Relaxed structures: ZrCu6Ga6

One point defect at a time was put into ZrCu6Ga6: Ga vacancy (site 2 of 3); Ga vacancy (site 3 of 3); Cu-on-Ga antisite (site 3 of 3). The perfect cell has 26 atoms. Its lattice was held, and the atoms relaxed.

ZrCu6Ga6 (C2/m), relaxed in r2SCAN:
{"group": "C2/m", "cell": {"a": 9.929, "b": 8.287, "c": 5.129, "beta": 121.1}, "sites": [["Cu", "4e", 0.25, 0.25, 0], ["Cu", "4f", 0.25, 0.25, 0.5], ["Cu", "4h", 0, 0.2424, 0.5], ["Ga", "4g", 0, 0.3458, 0], ["Ga", "4i", 0.1583, 0.5, 0.6581], ["Ga", "4i", 0.173, 0, 0.6731], ["Zr", "2a", 0, 0, 0]]}

ZrCu6Ga6 (C2/m), relaxed in PBEsol:
{"group": "C2/m", "cell": {"a": 9.889, "b": 8.259, "c": 5.098, "beta": 121.04}, "sites": [["Cu", "4e", 0.25, 0.25, 0], ["Cu", "4f", 0.25, 0.25, 0.5], ["Cu", "4h", 0, 0.242, 0.5], ["Ga", "4g", 0, 0.3452, 0], ["Ga", "4i", 0.1587, 0.5, 0.6589], ["Ga", "4i", 0.1729, 0, 0.6728], ["Zr", "2a", 0, 0, 0]]}

A neutral Ga vacancy (site 2 of 3) in ZrCu6Ga6 (C2/m), 26-atom cell, relaxed in r2SCAN:
25
Lattice="2.5644 -4.1437 -4.2508 -2.5644 -4.1437 4.2508 -7.6931 4.1437 -4.2508" pbc="T T T"
Zr -5.128 0 -8.479
Cu -5.118 -2.201 -4.252
Ga -7.603 -1.286 -4.274
Ga -2.647 -1.285 -4.272
Ga -7.603 1.286 -4.274
Zr -2.563 -4.144 -4.226
Cu -0.026 -2.157 -4.239
Ga -5.103 0 -3.033
Ga 0.091 -4.144 -2.666
Ga -5.219 -4.144 -2.631
Cu -1.287 -6.218 -2.117
Cu -8.944 -2.057 -2.147
Cu -3.86 -2.066 -2.123
Cu -1.287 -2.069 -2.117
Cu -6.414 -2.038 -2.135
Cu -6.414 2.038 -2.135
Cu -8.944 2.057 -2.147
Cu -3.86 2.066 -2.123
Ga -7.695 0 -1.517
Ga -2.575 0 -1.483
Ga -2.559 -4.144 -1.344
Ga -5.211 -2.859 -0.022
Cu -2.59 -1.987 0.012
Cu -7.682 -1.942 -0.001
Ga -2.593 -4.144 1.336

A neutral Ga vacancy (site 2 of 3) in ZrCu6Ga6 (C2/m), 26-atom cell, relaxed in PBEsol:
25
Lattice="2.5492 -4.1296 -4.2366 -2.5492 -4.1296 4.2366 -7.6476 4.1296 -4.2366" pbc="T T T"
Zr -5.101 0 -8.448
Ga -7.571 -1.286 -4.258
Ga -2.62 -1.284 -4.257
Ga -7.571 1.286 -4.258
Zr -2.547 -4.13 -4.217
Cu -5.088 -2.189 -4.238
Cu -0.023 -2.151 -4.225
Ga -5.084 0 -3.027
Ga 0.086 -4.13 -2.665
Ga -5.186 -4.13 -2.641
Cu -1.277 -6.197 -2.11
Cu -8.888 -2.059 -2.137
Cu -3.838 -2.057 -2.118
Cu -1.277 -2.062 -2.11
Cu -6.378 -2.038 -2.127
Cu -6.378 2.038 -2.127
Cu -8.888 2.059 -2.137
Cu -3.838 2.057 -2.118
Ga -7.649 0 -1.5
Ga -2.559 0 -1.475
Ga -2.549 -4.13 -1.345
Ga -5.169 -2.846 -0.02
Cu -2.573 -1.979 0.012
Cu -7.637 -1.94 -0.001
Ga -2.563 -4.13 1.341

A neutral Ga vacancy (site 3 of 3) in ZrCu6Ga6 (C2/m), 26-atom cell, relaxed in r2SCAN (doubtful: the result may have an error that comes from the set-up or the analysis):
25
Lattice="2.5644 -4.1437 -4.2508 -2.5644 -4.1437 4.2508 -7.6931 4.1437 -4.2508" pbc="T T T"
Cu -6.391 -2.053 -6.375
Cu -6.391 2.053 -6.375
Ga -4.98 0 -5.598
Ga -7.675 -1.286 -4.253
Ga -2.579 -1.281 -4.278
Ga -7.675 1.286 -4.253
Zr -7.622 -4.144 -4.216
Zr -2.621 -4.144 -4.228
Cu -5.118 -2.191 -4.238
Cu -0.007 -2.166 -4.241
Ga -5.163 0 -2.912
Ga -0.001 -4.144 -2.72
Cu -1.301 -6.203 -2.118
Cu -6.391 -2.09 -2.144
Cu -3.864 -2.066 -2.136
Cu -1.301 -2.085 -2.118
Cu -6.391 2.09 -2.144
Cu -3.864 2.066 -2.136
Ga -7.693 0 -1.48
Ga -2.559 0 -1.525
Ga -2.74 -4.144 -1.342
Ga -5.143 -2.862 -0.028
Cu -7.683 -1.953 0.013
Cu -2.572 -1.977 0.01
Ga -2.54 -4.144 1.356

A neutral Ga vacancy (site 3 of 3) in ZrCu6Ga6 (C2/m), 26-atom cell, relaxed in PBEsol (doubtful: the result may have an error that comes from the set-up or the analysis):
25
Lattice="2.5492 -4.1296 -4.2366 -2.5492 -4.1296 4.2366 -7.6476 4.1296 -4.2366" pbc="T T T"
Cu -6.354 -2.045 -6.352
Cu -3.805 -2.041 -6.373
Cu -6.354 2.045 -6.352
Ga -4.966 0 -5.577
Ga -2.564 -1.281 -4.265
Zr -7.568 -4.13 -4.198
Zr -2.613 -4.13 -4.215
Cu -5.089 -2.2 -4.221
Cu -0.007 -2.156 -4.228
Ga -7.631 -1.287 -4.24
Ga -7.631 1.287 -4.24
Ga -5.125 0 -2.897
Ga -0.001 -4.13 -2.725
Cu -1.294 -6.183 -2.113
Cu -6.354 -2.089 -2.136
Cu -3.841 -2.065 -2.131
Cu -1.294 -2.076 -2.113
Cu -3.841 2.065 -2.131
Ga -7.643 0 -1.487
Ga -2.549 0 -1.504
Ga -2.703 -4.13 -1.345
Ga -5.113 -2.849 -0.028
Cu -2.556 -1.974 0.009
Cu -7.638 -1.93 0.016
Ga -2.532 -4.13 1.358

A neutral Cu-on-Ga antisite (site 3 of 3) in ZrCu6Ga6 (C2/m), 26-atom cell, relaxed in r2SCAN (doubtful: the result may have an error that comes from the set-up or the analysis):
26
Lattice="2.5644 -4.1437 -4.2508 -2.5644 -4.1437 4.2508 -7.6931 4.1437 -4.2508" pbc="T T T"
Cu -6.408 -2.06 -6.37
Cu -6.408 2.06 -6.37
Ga -5 0 -5.603
Cu 0.014 -2.171 -4.254
Ga -2.564 -1.294 -4.303
Zr -7.648 -4.144 -4.236
Zr -2.61 -4.144 -4.241
Cu -5.14 -2.204 -4.229
Ga -5.147 0 -2.94
Ga 0 -4.144 -2.721
Cu -5.129 -4.144 -2.554
Cu -1.289 -2.079 -2.141
Cu -6.414 -2.039 -2.129
Cu -3.84 -2.028 -2.147
Cu -6.414 2.039 -2.129
Cu -3.84 2.028 -2.147
Ga -7.698 0 -1.482
Ga -2.552 0 -1.535
Ga -2.705 -4.144 -1.365
Ga -5.129 -2.85 -0.052
Ga 0.001 -5.429 -0.009
Ga 0.001 -2.858 -0.009
Cu -2.55 -1.972 -0.003
Cu -7.704 -1.94 0.021
Ga -2.549 -4.144 1.326
Cu -3.854 -2.065 2.11

A neutral Cu-on-Ga antisite (site 3 of 3) in ZrCu6Ga6 (C2/m), 26-atom cell, relaxed in PBEsol (doubtful: the result may have an error that comes from the set-up or the analysis):
26
Lattice="2.5492 -4.1296 -4.2366 -2.5492 -4.1296 4.2366 -7.6476 4.1296 -4.2366" pbc="T T T"
Cu -6.37 -2.054 -6.348
Cu -6.37 2.054 -6.348
Ga -4.981 0 -5.591
Ga -2.55 -1.293 -4.286
Zr -7.602 -4.13 -4.223
Zr -2.595 -4.13 -4.227
Cu -5.11 -2.197 -4.215
Cu 0.014 -2.161 -4.24
Ga -5.114 0 -2.925
Ga 0 -4.13 -2.725
Cu -5.099 -4.13 -2.563
Cu -1.281 -2.07 -2.133
Cu -6.376 -2.034 -2.12
Cu -3.818 -2.024 -2.139
Cu -6.376 2.034 -2.12
Cu -3.818 2.024 -2.139
Ga -7.652 0 -1.468
Ga -2.539 0 -1.515
Ga -2.676 -4.13 -1.369
Ga 0.002 -5.415 -0.009
Ga -5.099 -2.837 -0.049
Ga 0.002 -2.845 -0.009
Cu -2.535 -1.969 -0.003
Cu -7.659 -1.933 0.022
Ga -2.536 -4.13 1.327
Cu -3.83 -2.059 2.103
